Crystal record: InAl2Ga4P4Sb3 (Cm)

This crystal was derived from InGa6As4Sb3 (Cm; itself made from GaAs by substitution) by replacing As by P, then replacing 33.3% of the Ga by Al in an ordered pattern.

Method
Our DFT code relaxed the cell in HSE06, with our DFT code's soft PAW datasets, plane waves to 420 eV, Gaussian smearing of 0.02 eV, and energies, forces and stresses corrected to twice the k-points along each axis by r2SCAN's change. A copy was also relaxed with r2SCAN (our DFT code).

Computing times, on virtual CPUs of a shared AMD EPYC server
Method | k-points | One run
HSE06 (our DFT code) | 5×5×2 | 3.1 min on 4 CPUs
r2SCAN (our DFT code) | 6×6×2 | 2.2 min on 1 CPU
DD-r2SCANH (VASP) | 4×4×1 | not given
One run is the wall time to compute the 14-atom cell from scratch, at fixed geometry with those k-points, plus any analysis of its bands, orbitals and charges, which differs between methods. One run of DD-r2SCANH (VASP) leaves out the run for its permittivity. Semilocal runs correct the energies, forces and stresses of HSE06 (our DFT code) for a coarse k-mesh, and a single run's time leaves them out.

Spin-orbit coupling is left out of the properties listed below, though the crystal holds Sb. The formation energy's elemental references include orthorhombic P. The HSE06 k-mesh is coarse, which can put its gap about 0.05 eV off.

Structure
The crystal is monoclinic (Cm). Its primitive cell in POSCAR format:
InAl2Ga4P4Sb3
1.0
6.8365 -2.0485 0.0201
6.8365 2.0485 0.0201
-1.2069 0 12.2145
Al Ga P In Sb
2 4 4 1 3
Direct
0.9853 0.9853 0.9817
0.8714 0.8714 0.4278
0.3011 0.3011 0.154
0.5624 0.5624 0.2795
0.133 0.133 0.572
0.4368 0.4368 0.7048
0.3983 0.3983 0.3278
0.9655 0.9655 0.6041
0.5189 0.5189 0.8865
0.8298 0.8298 0.0549
0.7068 0.7068 0.8844
0.681 0.681 0.459
0.2524 0.2524 0.7501
0.1073 0.1073 0.1636

Properties
Property | HSE06 | r2SCAN
Band gap (eV) | 0.82 | 0.46
Formation energy (eV/atom) | −0.367 | −0.368
Volume per atom (Å³) | 24.44 | 24.42

In HSE06 the gap is indirect. PBEsol in our DFT code disagrees on the band gap, giving 0.15 eV. The machine-learned potential PET-OMat-S+D3(BJ) disagrees on the formation energy, giving −0.227 eV/atom.

Stability
At 0 K, HSE06 finds no imaginary vibration at the zone centre. Its HSE06 energy of mixing from InGa6P4Sb3 and InAl6P4Sb3 in the Cm structure is −8 meV/atom.